Y3Sc2N5 (R-3m)

Y3Sc2N5 was built from Lu3Sc2N5 (R-3m; itself made from LuN by substitution) by replacing Lu by Y.

Method
VASP relaxed the cell in PBE, with PBE PAW potentials (N, Sc_sv, Y_sv), a 520 eV cutoff, Gaussian smearing of 0.02 eV. That geometry also served for r2SCAN+rVV10 (VASP). A copy was also relaxed with the machine-learned potential PET-OMAD-S+D3(BJ).

Computing times, on virtual CPUs of a shared server
Method | k-points | One run
PBE (VASP) | 8×8×8 | 3.5 min on 2 CPUs
r2SCAN+rVV10 (VASP) | 8×8×8 | 11 min on 4 CPUs
PET-OMAD-S+D3(BJ) | n/a | under 1 s on 1 CPU
One run is the wall time to compute the 10-atom cell from scratch, at fixed geometry with those k-points, plus any analysis of its bands, orbitals and charges, which differs between methods.

Structure
{"space_group": "R-3m (No. 166, hexagonal axes)", "abc_angstrom": [3.364, 3.364, 41.152], "angles": [90, 90, 120], "sites": [["N", "3a", 0, 0, 0], ["N", "6c", 0, 0, 0.403], ["N", "6c", 0, 0, 0.2014], ["Sc", "6c", 0, 0, 0.1008], ["Y", "6c", 0, 0, 0.2984], ["Y", "3b", 0, 0, 0.5]]}

Y has 6 N at 2.41 to 2.42 Å; Sc has 6 N at 2.33 Å.

Stability
At 0 K, local-orbital PBEsol in the program SIESTA finds no imaginary vibration at the zone centre.

Properties
Property | Method and value
Band gap (eV) | PBE gives 0.07, r2SCAN+rVV10 gives 0.44
Formation energy (eV/atom) | PBE gives −1.758, PET-OMAD-S+D3(BJ) gives −2.053
Volume per atom (Å³) | PBE gives 13.45, PET-OMAD-S+D3(BJ) gives 12.70
Bulk modulus (GPa) | PET-OMAD-S+D3(BJ) gives 182
Harmonic-mean electron mass (m_e) | r2SCAN+rVV10 gives 0.219
Harmonic-mean hole mass (m_e) | r2SCAN+rVV10 gives 0.37
Shear modulus (GPa) | PET-OMAD-S+D3(BJ) gives 137
Highest TO phonon at Γ (cm⁻¹) | PET-OMAD-S+D3(BJ) gives 614